Relaxed structures: ScAgGe

Films of ScAgGe with (10-10) faces were cut to different thicknesses. Each has the bulk's composition, and bare surfaces. Indices refer to the conventional cell of the ordered crystal (P-62m). The in-plane lattice was held at the bulk's, and all atoms relaxed.

The (10-10) surface of ScAgGe (P-62m), 3.9 Å film, relaxed in r2SCAN:
6
Lattice="6.8794 0 0 0 4.0355 0 0 0 15.9125" pbc="T T F"
Ag 0.894 2.018 6.388
Ge 3.482 2.018 7.08
Sc 5.375 0 7.598
Sc 1.936 0 8.314
Ge 0.042 2.018 8.833
Ag 4.333 2.018 9.524

The (10-10) surface of ScAgGe (P-62m), 9.8 Å film, relaxed in r2SCAN:
15
Lattice="6.8794 0 0 0 4.0355 0 0 0 21.812" pbc="T T F"
Ag 0.96 2.018 6.492
Ge 3.546 2.018 6.88
Sc 5.332 0 7.453
Sc 2.076 0 8.334
Ge 6.819 2.018 8.899
Ag 4.272 2.018 9.428
Ge 3.375 0 10.906
Sc 6.315 0 10.906
Ag 1.638 2.018 10.906
Ag 4.272 2.018 12.384
Ge 6.819 2.018 12.913
Sc 2.076 0 13.478
Sc 5.332 0 14.359
Ge 3.546 2.018 14.932
Ag 0.96 2.018 15.32

The (10-10) surface of ScAgGe (P-62m), 15.7 Å film, relaxed in r2SCAN:
24
Lattice="6.8794 0 0 0 4.0355 0 0 0 27.7115" pbc="T T F"
Ag 0.978 2.018 6.483
Ge 3.556 2.018 6.857
Sc 5.34 0 7.429
Sc 2.091 0 8.329
Ge 6.832 2.018 8.87
Ag 4.288 2.018 9.403
Ge 3.414 0 10.889
Sc 6.301 0 10.859
Ag 1.664 2.018 10.864
Ag 4.289 2.018 12.393
Ge 6.858 2.018 12.855
Sc 1.977 0 13.369
Sc 5.417 0 14.342
Ge 3.418 2.018 14.857
Ag 0.849 2.018 15.319
Ge 6.854 0 16.822
Ag 5.104 2.018 16.847
Sc 2.861 0 16.853
Ag 0.849 2.018 18.308
Ge 3.392 2.018 18.842
Sc 5.531 0 19.382
Sc 1.9 0 20.282
Ge 0.116 2.018 20.855
Ag 4.417 2.018 21.229
